Relaxed structures: YAuGa6

In YAuGa6, one Au atom in 4 was replaced by Li, Pd or Pt. All runs used one cell of 32 atoms, in which the atoms and the lattice relaxed.

YAuGa6 (P4/mmm), relaxed in SOGGA11 (VASP):
{"group": "P4/mmm", "cell": {"a": 4.539, "c": 7.786}, "sites": [["Au", "1b", 0, 0, 0.5], ["Ga", "2h", 0.5, 0.5, 0.1563], ["Ga", "4i", 0, 0.5, 0.3222], ["Y", "1a", 0, 0, 0]]}

YAuGa6 (P4/mmm), relaxed in HSE06 (our DFT code):
{"group": "P4/mmm", "cell": {"a": 4.481, "c": 7.709}, "sites": [["Au", "1b", 0, 0, 0.5], ["Ga", "2h", 0.5, 0.5, 0.155], ["Ga", "4i", 0, 0.5, 0.3203], ["Y", "1a", 0, 0, 0]]}

Li substituting for Au in YAuGa6 (P4/mmm), 1 in 4, relaxed in r2SCAN (our DFT code):
{"group": "I4/mmm", "cell": {"a": 8.934, "c": 15.15}, "sites": [["Au", "2b", 0, 0, 0.5], ["Au", "4c", 0, 0.5, 0], ["Ga", "16m", 0.2499, 0.2499, 0.3286], ["Ga", "16n", 0, 0.2433, 0.087], ["Ga", "16n", 0, 0.2511, 0.4097], ["Li", "2a", 0, 0, 0], ["Y", "4d", 0, 0.5, 0.25], ["Y", "4e", 0, 0, 0.2447]]}

Li substituting for Au in YAuGa6 (P4/mmm), 1 in 4, relaxed in PBEsol (our DFT code):
{"group": "I4/mmm", "cell": {"a": 8.876, "c": 15.122}, "sites": [["Au", "2b", 0, 0, 0.5], ["Au", "4c", 0, 0.5, 0], ["Ga", "16m", 0.2498, 0.2498, 0.1717], ["Ga", "16n", 0, 0.2428, 0.0874], ["Ga", "16n", 0, 0.2511, 0.4092], ["Li", "2a", 0, 0, 0], ["Y", "4d", 0, 0.5, 0.25], ["Y", "4e", 0, 0, 0.2458]]}

Li substituting for Au in YAuGa6 (P4/mmm), 1 in 4, relaxed in SOGGA11 (VASP):
{"group": "I4/mmm", "cell": {"a": 9.072, "c": 15.443}, "sites": [["Au", "2b", 0, 0, 0.5], ["Au", "4c", 0, 0.5, 0], ["Ga", "16m", 0.2496, 0.2496, 0.3288], ["Ga", "16n", 0, 0.2438, 0.086], ["Ga", "16n", 0, 0.2511, 0.4109], ["Li", "2a", 0, 0, 0], ["Y", "4d", 0, 0.5, 0.25], ["Y", "4e", 0, 0, 0.2426]]}

Li substituting for Au in YAuGa6 (P4/mmm), 1 in 4, relaxed in HSE06 (our DFT code):
{"group": "I4/mmm", "cell": {"a": 8.954, "c": 15.273}, "sites": [["Au", "2b", 0, 0, 0.5], ["Au", "4c", 0, 0.5, 0], ["Ga", "16m", 0.25, 0.25, 0.1718], ["Ga", "16n", 0, 0.2433, 0.0868], ["Ga", "16n", 0, 0.2512, 0.4101], ["Li", "2a", 0, 0, 0], ["Y", "4d", 0, 0.5, 0.25], ["Y", "4e", 0, 0, 0.2455]]}

Pd substituting for Au in YAuGa6 (P4/mmm), 1 in 4, relaxed in r2SCAN (our DFT code):
{"group": "I4/mmm", "cell": {"a": 8.859, "c": 15.418}, "sites": [["Au", "2b", 0, 0, 0.5], ["Au", "4c", 0, 0.5, 0], ["Ga", "16m", 0.2498, 0.2498, 0.1729], ["Ga", "16n", 0, 0.2446, 0.0879], ["Ga", "16n", 0, 0.2505, 0.4097], ["Pd", "2a", 0, 0, 0], ["Y", "4d", 0, 0.5, 0.25], ["Y", "4e", 0, 0, 0.2464]]}

Pd substituting for Au in YAuGa6 (P4/mmm), 1 in 4, relaxed in PBEsol (our DFT code):
{"group": "I4/mmm", "cell": {"a": 8.805, "c": 15.398}, "sites": [["Au", "2b", 0, 0, 0.5], ["Au", "4c", 0, 0.5, 0], ["Ga", "16m", 0.2496, 0.2496, 0.1732], ["Ga", "16n", 0, 0.2446, 0.0883], ["Ga", "16n", 0, 0.2505, 0.4092], ["Pd", "2a", 0, 0, 0], ["Y", "4d", 0, 0.5, 0.25], ["Y", "4e", 0, 0, 0.2467]]}

Pd substituting for Au in YAuGa6 (P4/mmm), 1 in 4, relaxed in SOGGA11 (VASP):
{"group": "I4/mmm", "cell": {"a": 9.004, "c": 15.713}, "sites": [["Au", "2b", 0, 0, 0.5], ["Au", "4c", 0, 0.5, 0], ["Ga", "16m", 0.2499, 0.2499, 0.3273], ["Ga", "16n", 0, 0.2451, 0.0869], ["Ga", "16n", 0, 0.2507, 0.4112], ["Pd", "2a", 0, 0, 0], ["Y", "4d", 0, 0.5, 0.25], ["Y", "4e", 0, 0, 0.2463]]}

Pd substituting for Au in YAuGa6 (P4/mmm), 1 in 4, relaxed in HSE06 (our DFT code):
{"group": "I4/mmm", "cell": {"a": 8.87, "c": 15.572}, "sites": [["Au", "2b", 0, 0, 0.5], ["Au", "4c", 0, 0.5, 0], ["Ga", "16m", 0.2497, 0.2497, 0.1734], ["Ga", "16n", 0, 0.2443, 0.0875], ["Ga", "16n", 0, 0.2506, 0.4101], ["Pd", "2a", 0, 0, 0], ["Y", "4d", 0, 0.5, 0.25], ["Y", "4e", 0, 0, 0.2473]]}

Pt substituting for Au in YAuGa6 (P4/mmm), 1 in 4, relaxed in r2SCAN (our DFT code):
{"group": "I4/mmm", "cell": {"a": 8.836, "c": 15.495}, "sites": [["Au", "2b", 0, 0, 0.5], ["Au", "4c", 0, 0.5, 0], ["Ga", "16m", 0.2497, 0.2497, 0.1733], ["Ga", "16n", 0, 0.2451, 0.0884], ["Ga", "16n", 0, 0.2504, 0.4097], ["Pt", "2a", 0, 0, 0], ["Y", "4d", 0, 0.5, 0.25], ["Y", "4e", 0, 0, 0.2473]]}

Pt substituting for Au in YAuGa6 (P4/mmm), 1 in 4, relaxed in PBEsol (our DFT code):
{"group": "I4/mmm", "cell": {"a": 8.789, "c": 15.464}, "sites": [["Au", "2b", 0, 0, 0.5], ["Au", "4c", 0, 0.5, 0], ["Ga", "16m", 0.2496, 0.2496, 0.1736], ["Ga", "16n", 0, 0.2453, 0.0888], ["Ga", "16n", 0, 0.2504, 0.4092], ["Pt", "2a", 0, 0, 0], ["Y", "4d", 0, 0.5, 0.25], ["Y", "4e", 0, 0, 0.2472]]}

Pt substituting for Au in YAuGa6 (P4/mmm), 1 in 4, relaxed in SOGGA11 (VASP):
{"group": "I4/mmm", "cell": {"a": 8.983, "c": 15.766}, "sites": [["Au", "2b", 0, 0, 0.5], ["Au", "4c", 0, 0.5, 0], ["Ga", "16m", 0.2498, 0.2498, 0.173], ["Ga", "16n", 0, 0.2447, 0.087], ["Ga", "16n", 0, 0.2506, 0.4113], ["Pt", "2a", 0, 0, 0], ["Y", "4d", 0, 0.5, 0.25], ["Y", "4e", 0, 0, 0.2473]]}

Pt substituting for Au in YAuGa6 (P4/mmm), 1 in 4, relaxed in r2SCAN+SOC (our DFT code):
{"group": "I4/mmm", "cell": {"a": 8.81, "c": 15.54}, "sites": [["Au", "2b", 0, 0, 0.5], ["Au", "4c", 0, 0.5, 0], ["Ga", "16m", 0.2498, 0.2498, 0.1736], ["Ga", "16n", 0, 0.2454, 0.0883], ["Ga", "16n", 0, 0.2504, 0.4098], ["Pt", "2a", 0, 0, 0], ["Y", "4d", 0, 0.5, 0.25], ["Y", "4e", 0, 0, 0.2464]]}

Pt substituting for Au in YAuGa6 (P4/mmm), 1 in 4, relaxed in HSE06 (our DFT code):
{"group": "I4/mmm", "cell": {"a": 8.844, "c": 15.656}, "sites": [["Au", "2b", 0, 0, 0.5], ["Au", "4c", 0, 0.5, 0], ["Ga", "16m", 0.2496, 0.2496, 0.1739], ["Ga", "16n", 0, 0.2448, 0.0879], ["Ga", "16n", 0, 0.2505, 0.4101], ["Pt", "2a", 0, 0, 0], ["Y", "4d", 0, 0.5, 0.25], ["Y", "4e", 0, 0, 0.2477]]}
